Computed properties of In5YN6 (P31m)

This crystal was modelled from Ga5AlN6 (P31m; itself made from GaN by substitution) by replacing Ga by In, then replacing Al by Y.

Structure relaxed by r2SCAN in the program VASP. Also run on that structure: the hybrid HSE06 (VASP). Relaxed separately: PBEsol (VASP) and the machine-learned potential PET-MAD-S 1.6.

Computing times, on virtual CPUs of a shared Intel Xeon server
Method | k-points | One run
r2SCAN (VASP) | 5×5×5 | not given
r2SCAN (GPAW) | 5×5×5 | 12 min on 8 CPUs
PBEsol (VASP) | 5×5×5 | not given
SCAN (VASP) | 5×5×5 | not given
HSE06 (VASP) | 3×3×3 | not given
PET-MAD-S 1.6 | n/a | under 1 s on 1 CPU
One run is the wall time to compute the 12-atom cell from scratch, at fixed geometry with those k-points, plus any analysis of its bands, orbitals and charges, which differs between methods.

The crystal is trigonal (P31m). Its primitive cell in extended XYZ format, in Å:
12
Lattice="6.2309 0 0 -3.1155 5.3961 0 0 0 5.7222" pbc="T T T"
N 3.115 1.799 5.013
N 2.042 3.538 2.157
N 0 0 5.104
N -1.073 1.859 2.157
N 0 3.597 5.013
N 2.146 0 2.157
Y 0 0 2.818
In 3.115 1.799 2.832
In 2.063 3.573 5.709
In -1.053 1.824 5.709
In 0 3.597 2.832
In 2.106 0 5.709

Y has 4 N at 2.25 to 2.29 Å; In has 4 N at 2.15 to 2.19 Å.

Property | Method and value
Band gap (eV) | r2SCAN gives 0.82, HSE06 gives 1.43, PBEsol gives 0.51
Formation energy (eV/atom) | r2SCAN gives −0.399, PBEsol gives −0.290, PET-MAD-S 1.6 gives −0.379
Volume per atom (Å³) | r2SCAN gives 16.03, PBEsol gives 15.85, PET-MAD-S 1.6 gives 16.02
Bulk modulus (GPa) | PET-MAD-S 1.6 gives 130
Harmonic-mean electron mass (m_e) | r2SCAN gives 0.118, PBEsol gives 0.090

In r2SCAN the gap is direct; the valence edge is mainly N p; the conduction edge is mainly In s and N s. The tight-binding model GFN1-xTB disagrees on the bulk modulus, giving 60 GPa.

At 0 K, PET-MAD-S 1.6 finds no imaginary vibration at the zone centre.